Relaxed structures: Ag2GeS3

A uniaxial stress strained Ag2GeS3 along [010]. Positive strain is tensile. The atoms and the rest of the lattice relaxed, so that the only stress is the imposed one.

Ag2GeS3 (Cmc21), relaxed in PBEsol (GPAW):
{"group": "Cmc2_1", "cell": {"a": 11.685, "b": 6.9, "c": 6.438}, "sites": [["Ag", "8b", 0.1558, 0.1571, 0.4971], ["Ge", "4a", 0, 0.3364, 0.0287], ["S", "4a", 0, 0.3545, 0.6633], ["S", "8b", 0.1592, 0.1865, 0.1134]]}

Ag2GeS3 (Cmc21), relaxed in SOGGA (VASP):
{"group": "Cmc2_1", "cell": {"a": 11.569, "b": 6.877, "c": 6.399}, "sites": [["Ag", "8b", 0.1533, 0.1549, 0.4961], ["Ge", "4a", 0, 0.3361, 0.0303], ["S", "4a", 0, 0.3559, 0.6648], ["S", "8b", 0.1602, 0.1875, 0.1128]]}

Ag2GeS3 (Cmc21), -1.2% uniaxial strain along [010], relaxed in HSE06 (VASP):
{"group": "Cmc2_1", "cell": {"a": 12.015, "b": 6.972, "c": 6.46}, "sites": [["Ag", "8b", 0.1582, 0.1519, 0.4996], ["Ge", "4a", 0, 0.3412, 0.0281], ["S", "4a", 0, 0.358, 0.6656], ["S", "8b", 0.1538, 0.197, 0.11]]}

Ag2GeS3 (Cmc21), -1.2% uniaxial strain along [010], relaxed in PBEsol (GPAW):
{"group": "Cmc2_1", "cell": {"a": 11.761, "b": 6.817, "c": 6.459}, "sites": [["Ag", "8b", 0.157, 0.1596, 0.4961], ["Ge", "4a", 0, 0.3369, 0.0285], ["S", "4a", 0, 0.3511, 0.6638], ["S", "8b", 0.1587, 0.1874, 0.1143]]}

Ag2GeS3 (Cmc21), -1.2% uniaxial strain along [010], relaxed in r2SCAN (VASP):
{"group": "Cmc2_1", "cell": {"a": 11.883, "b": 6.947, "c": 6.471}, "sites": [["Ag", "8b", 0.1562, 0.1514, 0.498], ["Ge", "4a", 0, 0.3406, 0.0287], ["S", "4a", 0, 0.356, 0.6657], ["S", "8b", 0.156, 0.1954, 0.1113]]}

Ag2GeS3 (Cmc21), -1.2% uniaxial strain along [010], relaxed in SOGGA (VASP):
{"group": "Cmc2_1", "cell": {"a": 11.659, "b": 6.795, "c": 6.416}, "sites": [["Ag", "8b", 0.1552, 0.1579, 0.4955], ["Ge", "4a", 0, 0.3366, 0.0299], ["S", "4a", 0, 0.3523, 0.6649], ["S", "8b", 0.1594, 0.1883, 0.1135]]}

Ag2GeS3 (Cmc21), -2.4% uniaxial strain along [010], relaxed in HSE06 (VASP):
{"group": "Cmc2_1", "cell": {"a": 12.087, "b": 6.888, "c": 6.479}, "sites": [["Ag", "8b", 0.1591, 0.1549, 0.5015], ["Ge", "4a", 0, 0.3413, 0.9717], ["S", "4a", 0, 0.3551, 0.3337], ["S", "8b", 0.1533, 0.1973, 0.8893]]}

Ag2GeS3 (Cmc21), -2.4% uniaxial strain along [010], relaxed in PBEsol (GPAW):
{"group": "Cmc2_1", "cell": {"a": 11.839, "b": 6.734, "c": 6.476}, "sites": [["Ag", "8b", 0.1584, 0.1622, 0.5048], ["Ge", "4a", 0, 0.3376, 0.9719], ["S", "4a", 0, 0.3474, 0.3359], ["S", "8b", 0.158, 0.1885, 0.8849]]}

Ag2GeS3 (Cmc21), -2.4% uniaxial strain along [010], relaxed in r2SCAN (VASP):
{"group": "Cmc2_1", "cell": {"a": 11.965, "b": 6.863, "c": 6.49}, "sites": [["Ag", "8b", 0.1577, 0.155, 0.503], ["Ge", "4a", 0, 0.3408, 0.9713], ["S", "4a", 0, 0.3528, 0.3337], ["S", "8b", 0.1553, 0.1956, 0.8881]]}

Ag2GeS3 (Cmc21), -2.4% uniaxial strain along [010], relaxed in SOGGA (VASP):
{"group": "Cmc2_1", "cell": {"a": 11.74, "b": 6.713, "c": 6.434}, "sites": [["Ag", "8b", 0.1567, 0.1605, 0.5054], ["Ge", "4a", 0, 0.3374, 0.9704], ["S", "4a", 0, 0.3485, 0.3348], ["S", "8b", 0.1587, 0.1893, 0.8856]]}

Ag2GeS3 (Cmc21), -3.6% uniaxial strain along [010], relaxed in HSE06 (VASP):
{"group": "Cmc2_1", "cell": {"a": 12.155, "b": 6.803, "c": 6.499}, "sites": [["Ag", "8b", 0.1602, 0.1583, 0.5026], ["Ge", "4a", 0, 0.3413, 0.9717], ["S", "4a", 0, 0.3521, 0.3329], ["S", "8b", 0.1529, 0.1975, 0.8887]]}

Ag2GeS3 (Cmc21), -3.6% uniaxial strain along [010], relaxed in PBEsol (GPAW):
{"group": "Cmc2_1", "cell": {"a": 11.912, "b": 6.652, "c": 6.497}, "sites": [["Ag", "8b", 0.1596, 0.1647, 0.5058], ["Ge", "4a", 0, 0.3384, 0.9721], ["S", "4a", 0, 0.3436, 0.3353], ["S", "8b", 0.1575, 0.1896, 0.884]]}

Ag2GeS3 (Cmc21), -3.6% uniaxial strain along [010], relaxed in r2SCAN (VASP):
{"group": "Cmc2_1", "cell": {"a": 12.046, "b": 6.779, "c": 6.508}, "sites": [["Ag", "8b", 0.1593, 0.1585, 0.5038], ["Ge", "4a", 0, 0.3412, 0.9717], ["S", "4a", 0, 0.3493, 0.3334], ["S", "8b", 0.1546, 0.1961, 0.8872]]}

Ag2GeS3 (Cmc21), -3.6% uniaxial strain along [010], relaxed in SOGGA (VASP):
{"group": "Cmc2_1", "cell": {"a": 11.816, "b": 6.63, "c": 6.453}, "sites": [["Ag", "8b", 0.1579, 0.1632, 0.5063], ["Ge", "4a", 0, 0.3382, 0.9706], ["S", "4a", 0, 0.3447, 0.3343], ["S", "8b", 0.1581, 0.1904, 0.8848]]}

Ag2GeS3 (Cmc21), -3.6% uniaxial strain along [010], other dimensions held, relaxed in HSE06 (VASP):
{"group": "Cmc2_1", "cell": {"a": 11.946, "b": 6.803, "c": 6.44}, "sites": [["Ag", "8b", 0.1579, 0.1549, 0.5024], ["Ge", "4a", 0, 0.3413, 0.9716], ["S", "4a", 0, 0.3532, 0.3333], ["S", "8b", 0.1548, 0.1975, 0.8887]]}

Ag2GeS3 (Cmc21), -3.6% uniaxial strain along [010], other dimensions held, relaxed in PBEsol (GPAW):
{"group": "Cmc2_1", "cell": {"a": 11.685, "b": 6.652, "c": 6.438}, "sites": [["Ag", "8b", 0.1564, 0.1606, 0.507], ["Ge", "4a", 0, 0.3383, 0.9708], ["S", "4a", 0, 0.3458, 0.3336], ["S", "8b", 0.1598, 0.1896, 0.8844]]}

Ag2GeS3 (Cmc21), -3.6% uniaxial strain along [010], other dimensions held, relaxed in r2SCAN (VASP):
{"group": "Cmc2_1", "cell": {"a": 11.802, "b": 6.779, "c": 6.449}, "sites": [["Ag", "8b", 0.1557, 0.1535, 0.5048], ["Ge", "4a", 0, 0.3413, 0.9707], ["S", "4a", 0, 0.351, 0.3322], ["S", "8b", 0.1571, 0.1965, 0.8873]]}

Ag2GeS3 (Cmc21), -3.6% uniaxial strain along [010], other dimensions held, relaxed in SOGGA (VASP):
{"group": "Cmc2_1", "cell": {"a": 11.568, "b": 6.63, "c": 6.398}, "sites": [["Ag", "8b", 0.1538, 0.1582, 0.508], ["Ge", "4a", 0, 0.3378, 0.9689], ["S", "4a", 0, 0.3475, 0.3318], ["S", "8b", 0.1609, 0.1907, 0.8852]]}
